Relaxed structures: BaPbO3

In BaPbO3, a fraction x of the Ba atoms was replaced by Sr. Every composition used one cell of 10 atoms with 2 of these sites, and the atoms and the lattice relaxed.

BaPbO3 (Imma), relaxed in AM05 (Quantum ESPRESSO):
{"group": "Imma", "cell": {"a": 6.048, "b": 8.551, "c": 6.131}, "sites": [["Ba", "4e", 0, 0.25, 0.4935], ["O", "4e", 0, 0.25, 0.9303], ["O", "8g", 0.25, 0.0401, 0.25], ["Pb", "4a", 0, 0, 0]]}

BaPbO3 (Imma), relaxed in LAK (VASP):
{"group": "Imma", "cell": {"a": 6.115, "b": 8.641, "c": 6.195}, "sites": [["Ba", "4e", 0, 0.25, 0.4946], ["O", "4e", 0, 0.25, 0.9311], ["O", "8g", 0.25, 0.0389, 0.25], ["Pb", "4a", 0, 0, 0]]}

BaPbO3 (Imma), relaxed in LDA (SIESTA):
{"group": "Imma", "cell": {"a": 5.997, "b": 8.509, "c": 6.123}, "sites": [["Ba", "4e", 0, 0.25, 0.4924], ["O", "4e", 0, 0.25, 0.9209], ["O", "8g", 0.25, 0.0473, 0.25], ["Pb", "4a", 0, 0, 0]]}

BaSrPb2O6 (Imm2), relaxed in r2SCAN (VASP):
{"group": "Imm2", "cell": {"a": 6.006, "b": 8.463, "c": 6.059}, "sites": [["Ba", "2a", 0, 0, 0.5054], ["O", "2a", 0, 0, 0.0733], ["O", "2b", 0, 0.5, 0.9018], ["O", "8e", 0.2397, 0.2995, 0.26], ["Pb", "4d", 0, 0.2507, 0.9986], ["Sr", "2b", 0, 0.5, 0.4824]]}

BaSrPb2O6 (Imm2), relaxed in AM05 (Quantum ESPRESSO):
{"group": "Imm2", "cell": {"a": 6.005, "b": 8.47, "c": 6.052}, "sites": [["Ba", "2a", 0, 0, 0.5068], ["O", "2a", 0, 0, 0.0751], ["O", "2b", 0, 0.5, 0.8979], ["O", "8e", 0.2386, 0.3021, 0.2609], ["Pb", "4d", 0, 0.2507, 0.9983], ["Sr", "2b", 0, 0.5, 0.4799]]}

BaSrPb2O6 (Imm2), relaxed in LAK (VASP):
{"group": "Imm2", "cell": {"a": 6.065, "b": 8.554, "c": 6.116}, "sites": [["Ba", "2a", 0, 0, 0.5053], ["O", "2a", 0, 0, 0.0752], ["O", "2b", 0, 0.5, 0.8992], ["O", "8e", 0.239, 0.3011, 0.2606], ["Pb", "4d", 0, 0.2507, 0.9983], ["Sr", "2b", 0, 0.5, 0.4812]]}

BaSrPb2O6 (Imm2), relaxed in LDA (SIESTA):
{"group": "Imm2", "cell": {"a": 5.952, "b": 8.438, "c": 6.043}, "sites": [["Ba", "2a", 0, 0, 0.508], ["O", "2a", 0, 0, 0.0823], ["O", "2b", 0, 0.5, 0.8915], ["O", "8e", 0.2387, 0.3079, 0.2606], ["Pb", "4d", 0, 0.2509, 0.998], ["Sr", "2b", 0, 0.5, 0.48]]}

SrPbO3 (Imma), relaxed in PBEsol (VASP):
{"group": "Imma", "cell": {"a": 5.919, "b": 8.39, "c": 5.977}, "sites": [["O", "4e", 0, 0.25, 0.8951], ["O", "8g", 0.25, 0.0628, 0.25], ["Pb", "4a", 0, 0, 0], ["Sr", "4e", 0, 0.25, 0.481]]}

SrPbO3 (Imma), relaxed in AM05 (Quantum ESPRESSO):
{"group": "Imma", "cell": {"a": 5.933, "b": 8.406, "c": 5.977}, "sites": [["O", "4e", 0, 0.25, 0.8953], ["O", "8g", 0.25, 0.0626, 0.25], ["Pb", "4a", 0, 0, 0], ["Sr", "4e", 0, 0.25, 0.4804]]}

SrPbO3 (Imma), relaxed in LAK (VASP):
{"group": "Imma", "cell": {"a": 5.988, "b": 8.481, "c": 6.042}, "sites": [["O", "4e", 0, 0.25, 0.8964], ["O", "8g", 0.25, 0.0614, 0.25], ["Pb", "4a", 0, 0, 0], ["Sr", "4e", 0, 0.25, 0.4818]]}
